Relaxed structures: HgBrI

In HgBrI, every Hg atom was replaced by Cu or Cd. Each began in the structure of HgBrI, and the atoms and the lattice relaxed within its symmetry.

CuBrI (P-4m2), relaxed in PBE+D3(BJ) (VASP):
{"group": "P-4m2", "cell": {"a": 3.805, "c": 11.65}, "sites": [["Br", "2g", 0, 0.5, 0.8763], ["Cu", "1b", 0.5, 0.5, 0], ["Cu", "1d", 0, 0, 0.5], ["I", "2g", 0, 0.5, 0.3569]]}

CdBrI (P-4m2), relaxed in PBE+D3(BJ) (VASP) (doubtful):
{"group": "P-4m2", "cell": {"a": 4.292, "c": 11.944}, "sites": [["Br", "2g", 0, 0.5, 0.8707], ["Cd", "1b", 0.5, 0.5, 0], ["Cd", "1d", 0, 0, 0.5], ["I", "2g", 0, 0.5, 0.3487]]}

CdBrI (P-4m2), held on the lattice of HgBrI, relaxed in PBE+D3(BJ) (VASP):
{"group": "P-4m2", "cell": {"a": 4.334, "c": 11.694}, "sites": [["Br", "2g", 0, 0.5, 0.8702], ["Cd", "1b", 0.5, 0.5, 0], ["Cd", "1d", 0, 0, 0.5], ["I", "2g", 0, 0.5, 0.3474]]}
